NpRu2Ge2 (I4/mmm)

This crystal was derived from NpRh2Ge2 (I4/mmm) by replacing Rh by Ru.

We optimised the atoms and lattice with plane-wave PBEsol in our DFT code, keeping the symmetry. We then ran the hybrid HSE06 (our DFT code) on the result.

Computing times, on virtual CPUs of a shared AMD EPYC server
Method | k-points | One run
PBEsol (our DFT code) | 10×10×10 | 1.9 min on 1 CPU
r2SCAN (our DFT code) | 10×10×10 | 72 s on 2 CPUs
r2SCAN+SOC (VASP) | 10×10×10 | not given
TASK (VASP) | 10×10×10 | not given
HSE06 (our DFT code) | 8×8×8 | 96 s on 16 CPUs
HISS (our DFT code) | 8×8×8 | 2.3 min on 16 CPUs
One run is the wall time to compute the 5-atom cell from scratch, at fixed geometry with those k-points, plus any analysis of its bands, orbitals and charges, which differs between methods.

In compounds of U, Np and Pu the orbital moment opposes the spin and is usually the larger, so a spin moment doesn't compare with a measured moment. Several 5f metals to which DFT gives moments, such as δ-Pu and UAl2, really have no magnetic order. Spin-orbit coupling is strong in a 5f shell, and a method leaves it out unless its name or settings say otherwise. Spin-orbit coupling splits 5f bands by about 1 eV, so the gaps, masses and densities of states of a method without it are rough. PBEsol: Without a Hubbard U, the 5f levels lie too near the Fermi level, and PBEsol's volumes for magnetic 5f compounds are typically 4 to 5% below the measured ones. HSE06: A partly filled 5f shell can settle in one of several states, which need not be the lowest, nor the same in every cell. HSE06 tends to make a metal's bands too wide and its moments too large, so a GGA is often nearer to measurement. The density of states is a broadened average over interpolated bands, and can be 20% or more from the value at the Fermi level itself. The spins were started parallel, and another order may lie lower.

The crystal is tetragonal (I4/mmm). Its primitive cell in POSCAR format:
NpRu2Ge2
1.0
-2.9569 0 -2.9569
2.9569 0 -2.9569
-2.9569 -4.9152 0
Ge Ru Np
2 2 1
Direct
0.6267 0.3733 0.7466
0.3733 0.6267 0.2534
0.25 0.25 0.5
0.75 0.75 0.5
0 0 0

Formation energy (eV/atom): PBEsol gives −0.234
Spin moment per atom (μB): PBEsol gives 0.72, HSE06 gives 0.78
Volume per atom (Å³): PBEsol gives 17.19
Density of states at E_F (states/eV per atom): PBEsol gives 2.22, HSE06 gives 0.36

It has no band gap in PBEsol, and the states at the Fermi level are mainly Np f. It has none in HSE06 or HISS either. r2SCAN in our DFT code disagrees on the formation energy, giving −0.509 eV/atom.

At 0 K, the machine-learned potential SevenNet-l3i5 finds it unstable against strain.